Relaxed structures: MgGa2SnN4

One point defect at a time was put into MgGa2SnN4: Ga vacancy (site 2 of 2); Mg-on-Sn antisite. The perfect cell has 32 atoms. Its lattice was held, and the atoms relaxed.

MgGa2SnN4 (Pm), relaxed in r2SCAN:
{"group": "Pm", "cell": {"a": 5.346, "b": 3.295, "c": 5.731, "beta": 90.03}, "sites": [["Ga", "1a", 0.5084, 0, 0.6571], ["Ga", "1b", 0.4978, 0.5, 0.1778], ["Mg", "1b", 0.0009, 0.5, 0.504], ["N", "1a", 0.3896, 0, 0.002], ["N", "1a", 0.8677, 0, 0.665], ["N", "1b", 0.3915, 0.5, 0.5007], ["N", "1b", 0.8648, 0.5, 0.1684], ["Sn", "1a", 0.9962, 0, 0.9918]]}

A neutral Ga vacancy (site 2 of 2) in MgGa2SnN4 (Pm), 32-atom cell, spin-polarized, relaxed in r2SCAN:
31
Lattice="-5.3448 0 5.7298 5.3474 0 5.7323 -5.3461 6.5894 -0.0012" pbc="T T T"
Ga -2.619 3.333 1.922
N -0.418 0 1.966
N -3.24 4.946 2.816
Mg 0.026 1.711 2.883
Mg -5.32 4.879 2.882
N -3.379 1.949 3.035
Ga 2.649 1.627 4.688
Ga -2.697 4.962 4.687
Ga -2.653 1.659 4.778
N -0.718 1.651 4.785
Ga -7.999 4.93 4.777
N -6.064 4.938 4.784
N -0.736 4.935 4.757
N 2.076 0 5.521
N -3.272 0 5.692
Sn 5.301 0 5.737
N -3.264 3.316 5.728
N 2.082 3.273 5.729
Sn 0.061 0 5.771
Sn -5.358 3.284 5.772
Sn -0.012 3.306 5.773
N -0.712 0 7.616
N -6.065 3.286 7.634
N -0.719 3.304 7.635
Ga -2.641 0 7.661
Ga -2.618 3.257 7.653
N -3.238 1.644 8.547
Mg -0.06 1.638 8.556
Mg -5.406 4.952 8.555
N -3.378 4.64 8.766
N -0.735 1.655 10.488

A neutral Ga vacancy (site 2 of 2) in MgGa2SnN4 (Pm), 32-atom cell, spin-polarized, relaxed in PBEsol:
31
Lattice="-5.3486 0 5.7314 5.3507 0 5.7333 -5.3496 6.5857 -0.001" pbc="T T T"
Ga -2.62 3.318 1.928
N -0.431 0 1.976
N -3.238 4.946 2.821
Mg 0.023 1.707 2.88
Mg -5.327 4.879 2.879
N -3.378 1.947 3.031
Ga 2.655 1.639 4.693
Ga -2.695 4.947 4.692
Ga -2.66 1.659 4.766
N -0.721 1.652 4.783
Ga -8.01 4.927 4.765
N -6.071 4.933 4.782
N -0.738 4.935 4.759
N 2.066 0 5.505
N -3.269 0 5.693
N -3.263 3.315 5.735
N 2.086 3.271 5.736
Sn 0.044 0 5.77
Sn 5.304 0 5.761
Sn -5.36 3.282 5.773
Sn -0.01 3.304 5.774
N -0.718 0 7.62
N -6.069 3.29 7.637
N -0.719 3.296 7.638
Ga -2.646 0 7.652
Ga -2.619 3.268 7.66
N -3.237 1.639 8.553
Mg -0.044 1.634 8.562
Mg -5.393 4.952 8.561
N -3.377 4.639 8.763
N -0.737 1.651 10.491

A neutral Mg-on-Sn antisite in MgGa2SnN4 (Pm), 32-atom cell, spin-polarized, relaxed in r2SCAN:
32
Lattice="-5.3448 0 5.7298 5.3474 0 5.7323 -5.3461 6.5894 -0.0012" pbc="T T T"
N -0.772 0 1.868
Ga -2.64 3.301 1.958
Mg 0.034 1.632 2.867
N -3.246 1.651 2.862
N -3.239 4.949 2.862
Mg -5.312 4.958 2.865
Ga -2.691 1.611 4.749
Ga 2.705 1.645 4.732
Ga -2.641 4.944 4.73
Ga -8.037 4.978 4.747
N -0.712 1.653 4.771
N -6.059 4.936 4.77
N -0.727 4.944 4.777
N -3.23 0 5.727
N 2.06 0 5.717
N -3.262 3.291 5.728
N 2.084 3.299 5.729
Sn -0.034 0 5.773
Sn -5.367 3.255 5.752
Sn -0.021 3.335 5.754
Ga -2.647 0 7.64
N -6.053 3.261 7.65
N -0.701 0 7.659
Ga 2.666 0 7.662
Ga -2.639 3.289 7.689
N -0.707 3.329 7.651
N -3.238 1.64 8.593
Mg -0.014 1.649 8.609
Mg -5.361 4.941 8.608
N -3.244 4.939 8.593
N -0.726 1.646 10.508
Mg 0.019 0 11.421

A neutral Mg-on-Sn antisite in MgGa2SnN4 (Pm), 32-atom cell, spin-polarized, relaxed in PBEsol:
32
Lattice="-5.3486 0 5.7314 5.3507 0 5.7333 -5.3496 6.5857 -0.001" pbc="T T T"
N -0.76 0 1.884
Ga -2.645 3.3 1.957
Mg 0.026 1.633 2.847
Mg -5.324 4.953 2.846
N -3.247 1.651 2.864
N -3.245 4.946 2.864
Ga -2.694 1.61 4.748
Ga 2.702 1.646 4.733
Ga -2.648 4.94 4.732
Ga -8.044 4.975 4.747
N -0.716 1.652 4.762
N -6.065 4.933 4.761
N -0.732 4.946 4.785
Mg -5.327 0 5.716
N -3.231 0 5.728
N 2.064 0 5.721
N -3.265 3.288 5.731
N 2.085 3.298 5.732
Sn -0.033 0 5.77
Sn -5.371 3.257 5.752
Sn -0.021 3.329 5.753
Ga -2.654 0 7.639
N -0.71 0 7.657
Ga 2.695 0 7.662
N -6.062 3.286 7.65
Ga -2.644 3.286 7.689
N -0.713 3.3 7.651
N -3.244 1.64 8.596
Mg -0.001 1.637 8.62
Mg -5.351 4.949 8.619
N -3.245 4.935 8.596
N -0.731 1.64 10.517
